Relaxed structures: TiTaTe4

In TiTaTe4, one Ti atom in 4 was replaced by Mn, Zr or Hf. All runs used one cell of 24 atoms, in which the atoms and the lattice relaxed.

TiTaTe4 (P-3m1), relaxed in rev-vdW-DF2 (VASP):
{"group": "P-3m1", "cell": {"a": 3.711, "c": 13.364}, "sites": [["Ta", "1a", 0, 0, 0], ["Te", "2d", "1/3", "2/3", 0.1357], ["Te", "2d", "1/3", "2/3", 0.6303], ["Ti", "1b", 0, 0, 0.5]]}

Mn substituting for Ti in TiTaTe4 (P-3m1), 1 in 4, spin-polarized, relaxed in rev-vdW-DF2 (VASP):
{"group": "P-3m1", "cell": {"a": 7.405, "c": 13.399}, "sites": [["Mn", "1b", 0, 0, 0.5], ["Ta", "1a", 0, 0, 0], ["Ta", "3e", 0, 0.5, 0], ["Te", "2d", "1/3", "2/3", 0.37], ["Te", "2d", "1/3", "2/3", 0.8637], ["Te", "6i", 0.1629, 0.3258, 0.6271], ["Te", "6i", 0.1667, 0.3334, 0.1354], ["Ti", "3f", 0, 0.5, 0.5]]}

Zr substituting for Ti in TiTaTe4 (P-3m1), 1 in 4, relaxed in rev-vdW-DF2 (VASP):
{"group": "P-3m1", "cell": {"a": 7.463, "c": 13.417}, "sites": [["Ta", "1a", 0, 0, 0], ["Ta", "3e", 0, 0.5, 0], ["Te", "2d", "1/3", "2/3", 0.3708], ["Te", "2d", "1/3", "2/3", 0.866], ["Te", "6i", 0.1667, 0.3335, 0.1347], ["Te", "6i", 0.1716, 0.3431, 0.6337], ["Ti", "3f", 0, 0.5, 0.5], ["Zr", "1b", 0, 0, 0.5]]}

Hf substituting for Ti in TiTaTe4 (P-3m1), 1 in 4, relaxed in rev-vdW-DF2 (VASP):
{"group": "P-3m1", "cell": {"a": 7.463, "c": 13.436}, "sites": [["Hf", "1b", 0, 0, 0.5], ["Ta", "1a", 0, 0, 0], ["Ta", "3e", 0, 0.5, 0], ["Te", "2d", "1/3", "2/3", 0.3709], ["Te", "2d", "1/3", "2/3", 0.8661], ["Te", "6i", 0.1667, 0.3335, 0.1345], ["Te", "6i", 0.1706, 0.3411, 0.6326], ["Ti", "3f", 0, 0.5, 0.5]]}
